Relaxed structures: W5MoN6

Shear strain was applied to W5MoN6 between [010] and [001]. The strain is the decrease of the right angle between them, in hundredths of a radian. Indices refer to the conventional cell of the ordered crystal (Pmm2). On the hexagonal axes of the simpler crystal in which Mo and W aren't told apart, [001] is of the type <10-10> and [010] is of the type <0001>. Only the atoms relaxed in the strained cells.

W5MoN6 (Pmm2), +0.75% shear strain between [010] and [001], relaxed in PBE (VASP):
{"group": "Pm", "cell": {"a": 4.983, "b": 2.866, "c": 8.723, "beta": 90.43}, "sites": [["Mo", "1a", 0.0245, 0, 0.9986], ["N", "1a", 0.6636, 0, 0.1719], ["N", "1a", 0.6656, 0, 0.5004], ["N", "1a", 0.6666, 0, 0.8299], ["N", "1b", 0.1647, 0.5, 0.4995], ["N", "1b", 0.1658, 0.5, 0.177], ["N", "1b", 0.1686, 0.5, 0.822], ["W", "1a", 0.9984, 0, 0.3333], ["W", "1a", 0, 0, 0.6654], ["W", "1b", 0.4894, 0.5, 0.0009], ["W", "1b", 0.4952, 0.5, 0.3342], ["W", "1b", 0.4975, 0.5, 0.6671]]}

W5MoN6 (Pmm2), +1.5% shear strain between [010] and [001], relaxed in PBE (VASP):
{"group": "Pm", "cell": {"a": 4.983, "b": 2.866, "c": 8.723, "beta": 90.86}, "sites": [["Mo", "1a", 0.0261, 0, 0.9971], ["N", "1a", 0.6617, 0, 0.1731], ["N", "1a", 0.6653, 0, 0.5007], ["N", "1a", 0.6681, 0, 0.8304], ["N", "1b", 0.1642, 0.5, 0.1766], ["N", "1b", 0.1645, 0.5, 0.499], ["N", "1b", 0.17, 0.5, 0.8214], ["W", "1a", 0.0006, 0, 0.6647], ["W", "1a", 0.9974, 0, 0.3328], ["W", "1b", 0.4899, 0.5, 0.0017], ["W", "1b", 0.4937, 0.5, 0.3348], ["W", "1b", 0.4985, 0.5, 0.6677]]}

W5MoN6 (Pmm2), +2.25% shear strain between [010] and [001], relaxed in PBE (VASP):
{"group": "Pm", "cell": {"a": 4.983, "b": 2.866, "c": 8.723, "beta": 91.29}, "sites": [["Mo", "1a", 0.0411, 0, 0.9928], ["N", "1a", 0.6559, 0, 0.1777], ["N", "1a", 0.6621, 0, 0.5011], ["N", "1a", 0.6706, 0, 0.8297], ["N", "1b", 0.1601, 0.5, 0.1773], ["N", "1b", 0.1617, 0.5, 0.4983], ["N", "1b", 0.1726, 0.5, 0.8191], ["W", "1a", 0.9929, 0, 0.3321], ["W", "1a", 0.9988, 0, 0.6637], ["W", "1b", 0.4889, 0.5, 0.3361], ["W", "1b", 0.4958, 0.5, 0.0037], ["W", "1b", 0.4994, 0.5, 0.6684]]}
